Relaxed structures: Si

In pure Si, one Si atom in 48 was replaced by In or Sb. All runs used one cell of 48 atoms, in which the atoms and the lattice relaxed.

In substituting for Si in Si (I41/amd), 1 in 48, relaxed in r2SCAN (VASP):
{"group": "I-4m2", "cell": {"a": 9.6, "c": 16.198}, "sites": [["In", "2a", 0, 0, 0], ["Si", "2b", 0, 0, 0.5], ["Si", "4e", 0, 0, 0.1789], ["Si", "4e", 0, 0, 0.3361], ["Si", "4f", 0, 0.5, 0.1703], ["Si", "4f", 0, 0.5, 0.51], ["Si", "4f", 0, 0.5, 0.6668], ["Si", "8h", 0.2488, 0.2512, 0.25], ["Si", "8i", 0, 0.2448, 0.8711], ["Si", "8i", 0, 0.247, 0.5417], ["Si", "8i", 0, 0.2496, 0.2103], ["Si", "8i", 0, 0.2511, 0.3763], ["Si", "8i", 0, 0.2511, 0.7076], ["Si", "8i", 0, 0.274, 0.0525], ["Si", "16j", 0.2466, 0.2513, 0.9169]]}

In substituting for Si in Si (I41/amd), 1 in 48, relaxed in LDA (VASP):
{"group": "I-4m2", "cell": {"a": 9.561, "c": 15.943}, "sites": [["In", "2a", 0, 0, 0], ["Si", "2b", 0, 0, 0.5], ["Si", "4e", 0, 0, 0.1773], ["Si", "4e", 0, 0, 0.3364], ["Si", "4f", 0, 0.5, 0.1693], ["Si", "4f", 0, 0.5, 0.5093], ["Si", "4f", 0, 0.5, 0.6677], ["Si", "8h", 0.2493, 0.2507, 0.25], ["Si", "8i", 0, 0.246, 0.8728], ["Si", "8i", 0, 0.2473, 0.5416], ["Si", "8i", 0, 0.2499, 0.2103], ["Si", "8i", 0, 0.2504, 0.7073], ["Si", "8i", 0, 0.2513, 0.3763], ["Si", "8i", 0, 0.2708, 0.05], ["Si", "16j", 0.2475, 0.2514, 0.9169]]}

Sb substituting for Si in Si (I41/amd), 1 in 48, relaxed in r2SCAN (VASP):
{"group": "I-4m2", "cell": {"a": 9.559, "c": 16.399}, "sites": [["Sb", "2a", 0, 0, 0], ["Si", "2b", 0, 0, 0.5], ["Si", "4e", 0, 0, 0.1791], ["Si", "4e", 0, 0, 0.3364], ["Si", "4f", 0, 0.5, 0.1682], ["Si", "4f", 0, 0.5, 0.5071], ["Si", "4f", 0, 0.5, 0.6684], ["Si", "8h", 0.2477, 0.2523, 0.25], ["Si", "8i", 0, 0.2476, 0.8665], ["Si", "8i", 0, 0.2484, 0.5394], ["Si", "8i", 0, 0.2499, 0.7089], ["Si", "8i", 0, 0.2507, 0.2085], ["Si", "8i", 0, 0.2509, 0.3786], ["Si", "8i", 0, 0.2696, 0.054], ["Si", "16j", 0.2447, 0.2528, 0.9164]]}

Sb substituting for Si in Si (I41/amd), 1 in 48, relaxed in LDA (VASP):
{"group": "I-4m2", "cell": {"a": 9.537, "c": 16.076}, "sites": [["Sb", "2a", 0, 0, 0], ["Si", "2b", 0, 0, 0.5], ["Si", "4e", 0, 0, 0.1778], ["Si", "4e", 0, 0, 0.3367], ["Si", "4f", 0, 0.5, 0.169], ["Si", "4f", 0, 0.5, 0.5089], ["Si", "4f", 0, 0.5, 0.6683], ["Si", "8h", 0.2491, 0.2509, 0.25], ["Si", "8i", 0, 0.2478, 0.5409], ["Si", "8i", 0, 0.2482, 0.8693], ["Si", "8i", 0, 0.2497, 0.7075], ["Si", "8i", 0, 0.2502, 0.2099], ["Si", "8i", 0, 0.2515, 0.3772], ["Si", "8i", 0, 0.2695, 0.0513], ["Si", "16j", 0.2462, 0.2516, 0.917]]}
